Computed properties of GaAl4As5 (Cm)

This crystal was modelled from GaAl4P5 (Cm; itself made from AlP by substitution) by replacing P by As.

How was it computed?
The geometry is from PBEsol (VASP, 450 eV cutoff) under symmetry constraints. Single-point runs followed with the hybrid HSE06@PBE (GPAW).

Computing times, on virtual CPUs of a shared server
Method | k-points | One run
PBEsol (VASP) | 7×7×7 | not given
HSE06@PBE (GPAW) | 4×4×4 | 13 min on 2 CPUs
One run is the wall time to compute the 10-atom cell from scratch, at fixed geometry with those k-points, plus any analysis of its bands, orbitals and charges, which differs between methods.

Where are the atoms?
The crystal is monoclinic (Cm). Its primitive cell in JSON:
{"lattice_angstrom": [[-4.0169, 0.0, 0.0], [2.0084, -6.658, -0.0005], [2.0084, -1.8129, 8.5564]], "species": ["Al", "Al", "Al", "Al", "As", "As", "As", "As", "As", "Ga"], "fractional": [[0.9997, 0.9997, 0.9996], [0.2001, 0.6004, 0.7998], [0.6003, 0.8005, 0.4001], [0.8, 0.3994, 0.2006], [0.9999, 0.2502, 0.7497], [0.2002, 0.8505, 0.5499], [0.4002, 0.45, 0.3504], [0.5997, 0.0499, 0.1496], [0.7998, 0.6494, 0.9502], [0.4, 0.2, 0.6]]}

What is known of its stability?
At 0 K, the machine-learned potential MACE-MPA-0 finds no imaginary vibration in a supercell of 80 atoms.

What does the calculation predict?
Method | Band gap (eV) | Formation energy (eV/atom) | Volume per atom (Å³)
PBEsol | 1.34 | −0.409 | 22.88
HSE06@PBE | 2.07 | n/a | n/a

In PBEsol the gap is indirect; the valence edge is mainly As p; the conduction edge is mainly Al p and As s.

What has been measured?
The measured band gap is 2.133 eV at 2 K (Purón et al., 1999; on samples of about this composition whose sites are disordered), while HSE06@PBE gives 2.07 eV.